Tetragonal MoRuSi from first principles

The starting structure is a calculated one from the Alexandria database (agm003159849).

How was it computed?
We optimised the atoms and lattice with plane-wave r2SCAN in our DFT code, keeping the symmetry. For comparison we relaxed it with PBEsol (our DFT code).

Computing times, on virtual CPUs of a shared AMD EPYC server
Method | k-points | One run
r2SCAN (our DFT code) | 13×13×13 | 40 s on 1 CPU
PBEsol (our DFT code) | 13×13×13 | 26 s on 1 CPU
r2SCAN+D3(BJ)-ATM (our DFT code) | 13×13×13 | 22 s on 1 CPU
TM (VASP) | 13×13×13 | not given
HSE06 (our DFT code) | 11×11×11 | 53 s on 4 CPUs
HISS (our DFT code) | 11×11×11 | 48 s on 4 CPUs
RPA@r2SCAN (VASP) | n/a | not given
PBEsol+DMFT (w2dynamics) | 20×20×20 | not given
One run is the wall time to compute the 3-atom cell from scratch, at fixed geometry with those k-points, plus any analysis of its bands, orbitals and charges, which differs between methods. The RPA's time for a cell covers about twenty starts of its program, on the primitive cell and several k-meshes, which count as one run. DMFT's k-points and times are for primitive cells, which can have fewer atoms, and one run covers its bands and all the iterations of its loop.

The plasma energy is the unscreened one, from the bands' slopes on the Fermi surface, which was sampled on a fine grid of its own, and not on the k-mesh. It is not the plasmon's energy, which is shifted by transitions between bands. Among metals that have been measured, Drude fits to optical data mostly come within 10% of such values for simple and noble metals. They are up to about 40% lower for transition metals and their compounds, and lower still for strongly correlated ones. The mean over directions is a root mean square. The resistivity is only the part that phonons cause in a perfect, ordered crystal, by the Boltzmann equation with harmonic phonons and no thermal expansion. In tests, half of 74 compounds measured 1.1 to 2 times r2SCAN's value, or 1.2 to 2.1 times PBEsol's, in part from their defects. A quarter measured more, carbides often several times as much, and a few about a third less than was computed. The mean over directions is the inverse of the mean conductivity, and is near a polycrystal's value.

Where are the atoms?
data_MoRuSi
_symmetry_space_group_name_H-M 'I4mm'
_symmetry_Int_Tables_number 107
_cell_length_a 2.874
_cell_length_b 2.874
_cell_length_c 9.796
_cell_angle_alpha 90
_cell_angle_beta 90
_cell_angle_gamma 90
loop_
_atom_site_label
_atom_site_fract_x
_atom_site_fract_y
_atom_site_fract_z
Si1 0 0 0.3281
Mo1 0 0 0.0007
Ru1 0 0 0.6888

What is known of its stability?
At 0 K, r2SCAN finds no imaginary vibration in a supercell of 375 atoms. The RPA's numerical error is about 5 meV per atom in a crystal with a clear gap and 15 in one without, or at times three times that, so it doesn't resolve smaller differences. In RPA@r2SCAN (VASP), at the r2SCAN geometry, this crystal's formation energy from the elements is −0.335 eV/atom.

What does the calculation predict?
Property | Method and value
Formation energy (eV/atom) | r2SCAN gives −0.386, PBEsol gives −0.436
Volume per atom (Å³) | r2SCAN gives 13.49, PBEsol gives 13.35
Resistivity from phonons at 300 K (mean over directions), in μΩ cm | r2SCAN gives 36.3, PBEsol gives 33.3
Drude plasma energy (mean over directions), in eV | r2SCAN gives 4.78, PBEsol gives 4.82

It has no band gap in r2SCAN, and the states at the Fermi level are mainly Mo d and Ru d. It has none in HSE06 or HISS either. Dynamical mean-field theory (PBEsol+DMFT in w2dynamics; U = 3.2 eV and J = 0.53 eV on Mo d; U = 4.7 eV and J = 0.62 eV on Ru d) describes the paramagnet at 600 K. Such results depend on U and J. The paramagnet is a Fermi liquid. It has a mass enhancement of 1.1 and no large unscreened d moment.